Relaxed structures: TlSe

Films of TlSe with (101) faces were cut to different thicknesses. Each has the bulk's composition, and bare surfaces. The in-plane lattice was held at the bulk's, and all atoms relaxed.

TlSe (I4/mcm), relaxed in LDA (GPAW):
{"group": "I4/mcm", "cell": {"a": 7.799, "c": 6.861}, "sites": [["Se", "8h", 0.1857, 0.3143, 0], ["Tl", "4a", 0, 0, 0.25], ["Tl", "4b", 0, 0.5, 0.25]]}

The (101) surface of TlSe (I4/mcm), 5.2 Å film, relaxed in LDA (GPAW):
8
Lattice="6.4947 0.0016 0 -1.8135 6.2364 0 0 0 16.2461" pbc="T T F"
Tl 1.776 3.51 6.034
Se 2.709 0.42 6.051
Tl 1.099 0.175 8.134
Tl 4.346 0.614 8.112
Se 3.891 4.548 8.085
Se -0.26 2.477 8.161
Se 2.736 0.369 10.195
Tl 1.856 3.515 10.212

The (101) surface of TlSe (I4/mcm), 7.8 Å film, relaxed in LDA (GPAW):
12
Lattice="6.4947 0.0016 0 -1.8135 6.2364 0 0 0 18.8307" pbc="T T F"
Se 2.305 1.256 6.519
Tl 0.793 4.388 6.81
Tl 4.676 0.919 7.17
Se 4.221 4.906 7.244
Se -0.543 2.304 9.057
Tl 2.766 2.889 9.415
Tl -1.284 6.145 9.415
Se 1.315 5.784 9.773
Se 4.296 4.85 11.586
Tl 0.341 4.172 11.661
Tl 4.757 1.413 12.02
Se 1.327 1.99 12.312

The (101) surface of TlSe (I4/mcm), 10.3 Å film, relaxed in LDA (GPAW):
16
Lattice="6.4947 0.0016 0 -1.8135 6.2364 0 0 0 21.4153" pbc="T T F"
Se 2.248 0.536 6.281
Tl 1.095 3.317 6.511
Se 3.982 4.362 7.232
Tl 4.328 0.295 7.734
Tl -0.85 5.923 8.592
Se -0.458 1.982 8.83
Tl 2.612 2.882 9.685
Se 1.277 5.551 10.064
Se 4.171 4.988 11.352
Tl 4.649 1.42 11.731
Se 1.225 2.318 12.585
Tl -0.197 4.614 12.823
Tl 2.933 4.007 13.681
Se 1.466 6.176 14.183
Tl 6.167 0.985 14.904
Se 5.013 3.766 15.134
